Relaxed structures: TiPtPdAu

Superlattices of TiPtPdAu and TiPtCuAu were built with (001) interfaces. Each has n planes of Pd and then n of Cu, and n was varied. Each stands free: its atoms and lattice relaxed, so the two kinds of layer share one in-plane lattice. The two pure crystals are given unstrained, in the same structure.

TiPtPdAu (I-4m2), relaxed in PBEsol (Quantum ESPRESSO):
{"group": "I-4m2", "cell": {"a": 3.944, "c": 7.799}, "sites": [["Au", "2b", 0, 0, 0.5], ["Pd", "2d", 0, 0.5, 0.75], ["Pt", "2c", 0, 0.5, 0.25], ["Ti", "2a", 0, 0, 0]]}

Ti2Pt2CuPdAu2 (P-4m2), 1 + 1 superlattice, relaxed in PBEsol (Quantum ESPRESSO):
{"group": "P-4m2", "cell": {"a": 3.895, "c": 7.841}, "sites": [["Au", "2g", 0, 0.5, 0.7444], ["Cu", "1c", 0.5, 0.5, 0.5], ["Pd", "1a", 0, 0, 0], ["Pt", "1b", 0.5, 0.5, 0], ["Pt", "1d", 0, 0, 0.5], ["Ti", "2g", 0, 0.5, 0.2455]]}

Ti2Pt2CuPdAu2 (P-4m2), 2 + 2 superlattice, relaxed in r2SCAN (VASP):
{"group": "P-4m2", "cell": {"a": 3.931, "c": 15.784}, "sites": [["Au", "1a", 0, 0, 0], ["Au", "1d", 0, 0, 0.5], ["Au", "2f", 0.5, 0.5, 0.2551], ["Cu", "2g", 0, 0.5, 0.6242], ["Pd", "2g", 0, 0.5, 0.127], ["Pt", "2g", 0, 0.5, 0.3778], ["Pt", "2g", 0, 0.5, 0.8724], ["Ti", "1b", 0.5, 0.5, 0], ["Ti", "1c", 0.5, 0.5, 0.5], ["Ti", "2e", 0, 0, 0.2475]]}

Ti2Pt2CuPdAu2 (P-4m2), 2 + 2 superlattice, relaxed in PBEsol (Quantum ESPRESSO):
{"group": "P-4m2", "cell": {"a": 3.894, "c": 15.699}, "sites": [["Au", "1a", 0, 0, 0], ["Au", "1d", 0, 0, 0.5], ["Au", "2f", 0.5, 0.5, 0.2546], ["Cu", "2g", 0, 0.5, 0.6242], ["Pd", "2g", 0, 0.5, 0.1268], ["Pt", "2g", 0, 0.5, 0.3775], ["Pt", "2g", 0, 0.5, 0.8726], ["Ti", "1b", 0.5, 0.5, 0], ["Ti", "1c", 0.5, 0.5, 0.5], ["Ti", "2e", 0, 0, 0.2477]]}

TiPtCuAu (I-4m2), spin-polarized, relaxed in PBEsol (Quantum ESPRESSO):
{"group": "I-4m2", "cell": {"a": 3.844, "c": 7.884}, "sites": [["Au", "2b", 0, 0, 0.5], ["Cu", "2d", 0, 0.5, 0.75], ["Pt", "2c", 0, 0.5, 0.25], ["Ti", "2a", 0, 0, 0]]}
